CaHgGe (P63/mmc)

CaHgGe was built from BaHgSn (P63/mmc) by replacing Sn by Ge, then replacing Ba by Ca.

VASP relaxed the cell in r2SCAN, with PBE PAW potentials (Ca_sv, Ge_d, Hg), a 520 eV cutoff, Gaussian smearing of 0.1 eV. That geometry also served for MS2 (VASP). A copy was also relaxed with PBEsol (GPAW) and the machine-learned potential PET-MAD-S 1.6.

Computing times, on virtual CPUs of a shared Intel Xeon server
Method | k-points | One run
r2SCAN (VASP) | 10×10×4 | not given
r2SCAN (GPAW) | 10×10×4 | 2.5 min on 4 CPUs
PBEsol (GPAW) | 10×10×4 | 88 s on 2 CPUs
MS2 (VASP) | 10×10×4 | not given
r2SCAN-L (VASP) | 10×10×4 | not given
PET-MAD-S 1.6 | n/a | under 1 s on 1 CPU
One run is the wall time to compute the 6-atom cell from scratch, at fixed geometry with those k-points, plus any analysis of its bands, orbitals and charges, which differs between methods.

A machine-learned potential finds that this structure, once disturbed, distorts and gains at least 42 meV per atom. The density of states is a broadened average over interpolated bands, and can be 20% or more from the value at the Fermi level itself.

The crystal is hexagonal (P63/mmc). Its primitive cell in POSCAR format:
CaHgGe
1.0
4.531 0 0
-2.2655 3.924 0
0 0 8.2346
Ge Ca Hg
2 2 2
Direct
0.3333 0.6667 0.75
0.6667 0.3333 0.25
0 0 0
0 0 0.5
0.3333 0.6667 0.25
0.6667 0.3333 0.75

At 0 K, PET-MAD-S 1.6 finds it unstable, with imaginary vibration at the zone centre (down to 63i cm⁻¹).

Formation energy (eV/atom): r2SCAN gives −0.514, PBEsol gives −0.511, PET-MAD-S 1.6 gives −0.496
Volume per atom (Å³): r2SCAN gives 24.40, PBEsol gives 23.67, PET-MAD-S 1.6 gives 24.39
Bulk modulus (GPa): PET-MAD-S 1.6 gives 51
Density of states within 0.4 eV of E_F (states/eV per atom): r2SCAN gives 0.18, PBEsol gives 0.24, MS2 gives 0.22

It has no band gap in r2SCAN. With 13×13×6 k-points in place of 10×10×4, r2SCAN gives a density of states within 0.4 eV of E_F of 0.20 states/eV per atom.